TaCo3Al2 (Pmma)

TaCo3Al2 was modelled from TiCo3Al2 (Pmma; itself made from CoAl by substitution) by replacing Ti by Ta.

Structure relaxed by PBE in a DFT program. Relaxed separately: the machine-learned potential MACE-MPA-0.

Computing times, on virtual CPUs of a shared Intel Xeon (Granite Rapids) server
Method | k-points | One run
PBE | 6×11×4 | 92 s on 8 CPUs
MACE-MPA-0 | n/a | under 1 s on 1 CPU
One run is the wall time to compute the 12-atom cell from scratch, at fixed geometry with those k-points, plus any analysis of its bands, orbitals and charges, which differs between methods.

The density of states is a broadened average over interpolated bands, and can be 20% or more from the value at the Fermi level itself. Bulk TaCo3Al2 was computed with parallel spins. At its relaxed geometry under PBE, the lower of two antiparallel starts ends within 15 meV per magnetic atom, so the true order is left open.

The crystal is orthorhombic, Pmma (No. 51), with a = 5.861 Å, b = 2.982 Å, c = 8.785 Å. Its sites are Al 2e (3/4, 0, 0.170), 2e (1/4, 0, 0.501); Ta 2e (1/4, 0, 0.172); Co 2b (0, 1/2, 0), 4j (0.001, 1/2, 0.336).

Formation energy (eV/atom): PBE gives −0.442, MACE-MPA-0 gives −0.452
Spin moment per atom (μB): PBE gives 0.31
Volume per atom (Å³): PBE gives 12.79, MACE-MPA-0 gives 12.63
Bulk modulus (GPa): MACE-MPA-0 gives 205
Density of states within 0.4 eV of E_F (states/eV per atom): PBE gives 0.57

It has no band gap in PBE, and the states at the Fermi level are mainly Co d. The force field EAM has no result, as it relaxes the crystal to another structure.

At 0 K, MACE-MPA-0 finds no imaginary vibration in a supercell of 24 atoms.